Relaxed structures: WTeO6

The Te and W atoms of WTeO6 were arranged in different patterns on the sites that they share. All patterns used one cell of 24 atoms with 6 of these sites, and the atoms and the lattice relaxed.

WTeO6 (P2/m), unstable to distortion according to a learned potential, relaxed in PBEsol (VASP):
{"group": "P2/m", "cell": {"a": 7.304, "b": 7.603, "c": 7.339, "beta": 119.58}, "sites": [["O", "2j", 0.5, 0.2499, 0], ["O", "2k", 0, 0.2511, 0.5], ["O", "2l", 0.5, 0.2495, 0.5], ["O", "2m", 0.1991, 0, 0.3985], ["O", "2m", 0.2106, 0, 0.7897], ["O", "2m", 0.4194, 0, 0.2098], ["O", "2n", 0.2087, 0.5, 0.4166], ["O", "2n", 0.2142, 0.5, 0.7856], ["O", "2n", 0.417, 0.5, 0.2088], ["Te", "1c", 0, 0, 0.5], ["Te", "1g", 0.5, 0, 0.5], ["Te", "1h", 0.5, 0.5, 0.5], ["W", "1d", 0.5, 0, 0], ["W", "1e", 0.5, 0.5, 0], ["W", "1f", 0, 0.5, 0.5]]}

WTeO6 (P6/mmm), unstable to distortion according to a learned potential, relaxed in PBEsol (VASP):
{"group": "P6/mmm", "cell": {"a": 7.34, "c": 7.598}, "sites": [["O", "6i", 0, 0.5, 0.2504], ["O", "6l", 0.2016, 0.4032, 0], ["O", "6m", 0.2134, 0.4268, 0.5], ["Te", "3f", 0, 0.5, 0], ["W", "3g", 0, 0.5, 0.5]]}
